Crystal record: BaSr2Ge3O9 (P4/mmm)

This crystal was modelled from BaSr2Sn3O9 (P4/mmm; itself made from SrSnO3 by substitution) by replacing Sn by Ge.

How was it computed?
The geometry is from r2SCAN (VASP, 520 eV cutoff) under symmetry constraints. Values from PBEsol (VASP) and the machine-learned potential MACE-MPA-0 follow a separate relaxation.

Computing times, on virtual CPUs of a shared AMD EPYC server
Method | k-points | One run
r2SCAN (VASP) | 8×8×3 | 2.9 min on 4 CPUs
PBEsol (VASP) | 8×8×3 | 3.3 min on 2 CPUs
r2SCAN+rVV10 (VASP) | 8×8×3 | 14 min on 1 CPU
MACE-MPA-0 | n/a | under 1 s on 1 CPU
One run is the wall time to compute the 15-atom cell from scratch, at fixed geometry with those k-points, plus any analysis of its bands, orbitals and charges, which differs between methods.

The density of states is a broadened average over interpolated bands, and can be 20% or more from the value at the Fermi level itself.

Where are the atoms?
The crystal is tetragonal (P4/mmm). Its primitive cell in POSCAR format:
BaSr2Ge3O9
1.0
2.7199 0 2.7199
2.7199 0 -2.7199
0 11.5381 0
O Sr Ge Ba
9 2 3 1
Direct
0.5 0 0
0 0.5 0
0 0 0.8358
0.5 0 0.6744
0 0.5 0.6744
0 0 0.5
0.5 0 0.3256
0 0.5 0.3256
0 0 0.1642
0.5 0.5 0.8365
0.5 0.5 0.1635
0 0 0
0 0 0.6715
0 0 0.3285
0.5 0.5 0.5

What does the calculation predict?
Band gap (eV): r2SCAN gives 0.48, PBEsol gives 0.00
Formation energy (eV/atom): r2SCAN gives −2.437, PBEsol gives −2.323, MACE-MPA-0 gives −2.299
Volume per atom (Å³): r2SCAN gives 11.38, PBEsol gives 11.34, MACE-MPA-0 gives 11.82
Bulk modulus (GPa): MACE-MPA-0 gives 160
Density of states within 0.4 eV of E_F (states/eV per atom): PBEsol gives 0.16

In r2SCAN the gap is indirect; the valence edge is mainly O p; the conduction edge is mainly Ge s and O s.

What is known of its stability?
At 0 K, MACE-MPA-0 finds no imaginary vibration in a supercell of 60 atoms.